Trigonal Mo3Pt2NiSi3 from first principles

This crystal was built from Mo3Co2NiSi3 (P3m1; itself made from CoSi2 by substitution) by replacing Co by Pt.

How was it computed?
r2SCAN: meta-GGA DFT (our DFT code), gave the structure
HSE06: hybrid DFT (our DFT code), relaxed for itself
PBEsol: plane-wave DFT (our DFT code), relaxed for itself

Computing times, on virtual CPUs of a shared AMD EPYC server
Method | k-points | One run
r2SCAN (our DFT code) | 9×9×3 | 59 s on 1 CPU
PBEsol (our DFT code) | 9×9×3 | 33 s on 1 CPU
LAK (VASP) | 9×9×3 | not given
HSE06 (our DFT code) | 9×9×3 | 1.9 min on 6 CPUs
One run is the wall time to compute the 9-atom cell from scratch, at fixed geometry with those k-points, plus any analysis of its bands, orbitals and charges, which differs between methods.

The properties listed below are for a state with no moment on Ni. HSE06 tends to make a metal's bands too wide and its moments too large, so a GGA is often nearer to measurement. The density of states is a broadened average over interpolated bands, and can be 20% or more from the value at the Fermi level itself.

Where are the atoms?
data_Mo3Pt2NiSi3
_symmetry_space_group_name_H-M 'P3m1'
_symmetry_Int_Tables_number 156
_cell_length_a 3.957
_cell_length_b 3.957
_cell_length_c 10.747
_cell_angle_alpha 90
_cell_angle_beta 90
_cell_angle_gamma 120
loop_
_atom_site_label
_atom_site_fract_x
_atom_site_fract_y
_atom_site_fract_z
Si1 0 0 0.2252
Si2 0.6667 0.3333 0.0766
Si3 0.3333 0.6667 0.9322
Pt1 0.6667 0.3333 0.2983
Pt2 0.3333 0.6667 0.6971
Ni1 0 0 0.0034
Mo1 0.6667 0.3333 0.5548
Mo2 0.3333 0.6667 0.438
Mo3 0 0 0.7745

What does the calculation predict?
Property | Method and value
Formation energy (eV/atom) | r2SCAN gives 0.041, HSE06 gives 0.071, PBEsol gives 0.029
Volume per atom (Å³) | r2SCAN gives 16.20, HSE06 gives 16.00, PBEsol gives 16.00
Bulk modulus (GPa) | r2SCAN gives 188, HSE06 gives 198, PBEsol gives 189
Density of states at E_F (states/eV per atom) | r2SCAN gives 0.54, HSE06 gives 0.34, PBEsol gives 0.60

It has no band gap in r2SCAN, and the states at the Fermi level are mainly Mo d. It has none in HSE06 either.

What is known of its stability?
At 0 K, PBEsol finds no imaginary vibration at the zone centre. In r2SCAN it is unstable against its elements.